Computed properties of Pd3Ni3Cu2AuIn3 (P-1)

Pd3Ni3Cu2AuIn3 was modelled from PdNiAuIn (Pmmm) by replacing 66.7% of the Au by Cu in an ordered pattern.

How was it computed?
The geometry is from r2SCAN (500 eV cutoff) under symmetry constraints. Values from PBEsol and the machine-learned potential SevenNet-0 follow a separate relaxation.

Computing times, on virtual CPUs of a shared Intel Xeon server
Method | k-points | One run
r2SCAN | 6×6×4 | 3.7 min on 2 CPUs
PBEsol | 6×6×4 | 4.4 min on 2 CPUs
r2SCAN (second run) | 6×6×4 | 2.3 min on 2 CPUs
SevenNet-0 | n/a | 1.2 s on 1 CPU
One run is the wall time to compute the 12-atom cell from scratch, at fixed geometry with those k-points, plus any analysis of its bands, orbitals and charges, which differs between methods.

The properties listed below are for a state with no moment on Ni. The density of states is a broadened average over interpolated bands, and can be 20% or more from the value at the Fermi level itself. A review of the runs doubts the density of states, as the average over energy may be far from the value at the Fermi level itself, and can even change the other way.

What does the calculation predict?
Property | Method and value
Formation energy (eV/atom) | r2SCAN gives −0.221, PBEsol gives −0.229, SevenNet-0 gives −0.204
Volume per atom (Å³) | r2SCAN gives 14.63, PBEsol gives 14.39, SevenNet-0 gives 15.10
Bulk modulus (GPa) | PBEsol gives 165, SevenNet-0 gives 140
Density of states within 0.4 eV of E_F (states/eV per atom) | r2SCAN gives 0.38, PBEsol gives 0.40
Shear modulus (GPa) | PBEsol gives 62, SevenNet-0 gives 27

It has no band gap in r2SCAN.

What is known of its stability?
At 0 K, r2SCAN finds no imaginary vibration at the zone centre. Its r2SCAN energy of mixing from PdNiAuIn and PdNiCuIn in the Pmmm structure is +10 meV/atom.

Where are the atoms?
{"space_group": "P-1 (No. 2)", "abc_angstrom": [5.417, 5.464, 6.724], "angles": [86.57, 87.47, 62.13], "sites": [["Ni", "1a", 0, 0, 0], ["Ni", "2i", 0.333, 0.3329, 0.6639], ["Pd", "1e", 0.5, 0.5, 0], ["Pd", "2i", 0.177, 0.1568, 0.3434], ["In", "1d", 0.5, 0, 0], ["In", "2i", 0.175, 0.664, 0.339], ["Cu", "2i", 0.6714, 0.1655, 0.329], ["Au", "1c", 0, 0.5, 0]]}